Relaxed structures: HfMn6Sn6

In HfMn6Sn6, the spins of the Mn atoms were started parallel, alternating in sign from one plane of Mn to the next, or absent. Indices refer to the conventional cell of the ordered crystal (P6/mmm). The atoms, the lattice and the sizes of the moments relaxed in each state.

HfMn6Sn6 (P6/mmm), spins ferromagnetic, relaxed in PBE (our DFT code):
{"group": "P6/mmm", "cell": {"a": 5.395, "c": 8.963}, "sites": [["Hf", "1a", 0, 0, 0], ["Mn", "6i", 0, 0.5, 0.2471], ["Sn", "2c", "1/3", "2/3", 0], ["Sn", "2d", "1/3", "2/3", 0.5], ["Sn", "2e", 0, 0, 0.3277]]}

HfMn6Sn6 (P6/mmm), spins ferromagnetic, relaxed in PBEsol (VASP):
{"group": "P6/mmm", "cell": {"a": 5.318, "c": 8.819}, "sites": [["Hf", "1a", 0, 0, 0], ["Mn", "6i", 0, 0.5, 0.2471], ["Sn", "2c", "1/3", "2/3", 0], ["Sn", "2d", "1/3", "2/3", 0.5], ["Sn", "2e", 0, 0, 0.3282]]}

HfMn6Sn6 (P6/mmm), spins alternating (0001) planes, relaxed in PBE (our DFT code):
{"group": "P6/mmm", "cell": {"a": 5.415, "c": 8.951}, "sites": [["Hf", "1a", 0, 0, 0], ["Mn", "6i", 0, 0.5, 0.2455], ["Sn", "2c", "1/3", "2/3", 0], ["Sn", "2d", "1/3", "2/3", 0.5], ["Sn", "2e", 0, 0, 0.3315]]}

HfMn6Sn6 (P6/mmm), spins alternating (0001) planes, relaxed in PBEsol (VASP):
{"group": "P6/mmm", "cell": {"a": 5.335, "c": 8.784}, "sites": [["Hf", "1a", 0, 0, 0], ["Mn", "6i", 0, 0.5, 0.2457], ["Sn", "2c", "1/3", "2/3", 0], ["Sn", "2d", "1/3", "2/3", 0.5], ["Sn", "2e", 0, 0, 0.3313]]}

HfMn6Sn6 (started in P6/mmm), spins alternating (10-11) planes, relaxed in PBE (our DFT code):
{"group": "Cmm2", "cell": {"a": 5.418, "b": 9.44, "c": 9.065}, "sites": [["Hf", "2a", 0, 0, 0.9999], ["Mn", "2b", 0, 0.5, 0.2462], ["Mn", "2b", 0, 0.5, 0.7538], ["Mn", "4c", 0.25, 0.25, 0.2459], ["Mn", "4c", 0.25, 0.25, 0.7541], ["Sn", "2a", 0, 0, 0.329], ["Sn", "2a", 0, 0, 0.6709], ["Sn", "4e", 0, 0.3333, 0.5], ["Sn", "4e", 0, 0.3344, 0]]}

HfMn6Sn6 (started in P6/mmm), spins alternating (10-11) planes, relaxed in PBEsol (VASP):
{"group": "Cmm2", "cell": {"a": 5.313, "b": 9.212, "c": 8.859}, "sites": [["Hf", "2a", 0, 0, 0.9999], ["Mn", "2b", 0, 0.5, 0.2447], ["Mn", "2b", 0, 0.5, 0.7553], ["Mn", "4c", 0.25, 0.25, 0.2465], ["Mn", "4c", 0.25, 0.25, 0.7535], ["Sn", "2a", 0, 0, 0.3299], ["Sn", "2a", 0, 0, 0.67], ["Sn", "4e", 0, 0.336, 0.5], ["Sn", "4e", 0, 0.3366, 0]]}

HfMn6Sn6 (P6/mmm), no spin, relaxed in PBE (our DFT code):
{"group": "P6/mmm", "cell": {"a": 5.299, "c": 8.853}, "sites": [["Hf", "1a", 0, 0, 0], ["Mn", "6i", 0, 0.5, 0.2453], ["Sn", "2c", "1/3", "2/3", 0], ["Sn", "2d", "1/3", "2/3", 0.5], ["Sn", "2e", 0, 0, 0.3327]]}

HfMn6Sn6 (P6/mmm), no spin, relaxed in PBEsol (VASP):
{"group": "P6/mmm", "cell": {"a": 5.231, "c": 8.733}, "sites": [["Hf", "1a", 0, 0, 0], ["Mn", "6i", 0, 0.5, 0.2453], ["Sn", "2c", "1/3", "2/3", 0], ["Sn", "2d", "1/3", "2/3", 0.5], ["Sn", "2e", 0, 0, 0.3325]]}
